Relaxed structures: InGaSe2

Sheets with different numbers of (0001) layers were taken from layered InGaSe2, stacked as in the bulk. Each sheet stands free in vacuum, and its atoms and in-plane lattice relaxed.

A sheet of InGaSe2 (R3m), 4 layers, relaxed in PBE+D3(BJ) (VASP):
16
Lattice="3.8975 0 0 -1.9488 3.3754 0 0 0 42.5801" pbc="T T F"
Se 0 0 6.508
In 1.949 1.125 7.872
Ga 1.949 1.125 10.496
Se 0 0 11.629
Se 1.949 1.125 14.672
In 0 2.25 16.031
Ga 0 2.25 18.653
Se 1.949 1.125 19.783
Se 0 2.25 22.803
In 0 0 24.161
Ga 0 0 26.783
Se 0 2.25 27.913
Se 0 0 30.955
In 1.949 1.125 32.315
Ga 1.949 1.125 34.939
Se 0 0 36.074
